Zr2Co2Cu (Immm)

The starting structure is a calculated one from the Alexandria database (agm005835072).

Method
We optimised the atoms and lattice with plane-wave r2SCAN in our DFT code, keeping the symmetry. For comparison we relaxed it with the hybrid HSE06 (our DFT code), PBEsol (our DFT code) and the machine-learned potential PET-OMat-S.

Computing times, on virtual CPUs of a shared AMD EPYC server
Method | k-points | One run
r2SCAN (our DFT code) | 11×11×11 | 1.7 min on 1 CPU
r2SCAN (VASP) | 11×11×11 | not given
PBEsol (our DFT code) | 11×11×11 | 60 s on 1 CPU
r2SCAN+SOC (VASP) | 11×11×11 | not given
r2SCAN (our DFT code, second run) | 11×11×11 | 51 s on 1 CPU
HSE06 (our DFT code) | 9×9×9 | 33 s on 8 CPUs
PET-OMat-S | n/a | under 1 s on 1 CPU
One run is the wall time to compute the 5-atom cell from scratch, at fixed geometry with those k-points, plus any analysis of its bands, orbitals and charges, which differs between methods.

The properties listed below are for a state with no moment on Co. HSE06 tends to make a metal's bands too wide and its moments too large, so a GGA is often nearer to measurement. The density of states is a broadened average over interpolated bands, and can be 20% or more from the value at the Fermi level itself.

Structure
The crystal is orthorhombic (Immm). Its primitive cell in extended XYZ format, in Å:
5
Lattice="-1.995 2.5702 3.714 1.995 -2.5702 3.714 1.995 2.5702 -3.714" pbc="T T T"
Co 0 1.445 0
Co 0 3.695 0
Cu 1.995 0 0
Zr 0 0 2.151
Zr 0 0 5.277

Properties
Formation energy (eV/atom): r2SCAN gives −0.181, HSE06 gives 0.017, PBEsol gives −0.305, PET-OMat-S gives −0.288
Volume per atom (Å³): r2SCAN gives 15.23, HSE06 gives 15.33, PBEsol gives 14.90, PET-OMat-S gives 15.44
Bulk modulus (GPa): PBEsol gives 165, PET-OMat-S gives 144
Density of states at E_F (states/eV per atom): r2SCAN gives 0.85, HSE06 gives 0.54, PBEsol gives 0.92
Shear modulus (GPa): PBEsol gives 37, PET-OMat-S gives 37
Debye temperature from elasticity (K): PBEsol gives 294, PET-OMat-S gives 292
Highest phonon at Γ (cm⁻¹): r2SCAN gives 263, HSE06 gives 305, PBEsol gives 270, PET-OMat-S gives 255

It has no band gap in r2SCAN, and the states at the Fermi level are mainly Co d and Zr d. It has none in HSE06 either.

Stability
At 0 K, r2SCAN finds no imaginary vibration at the zone centre.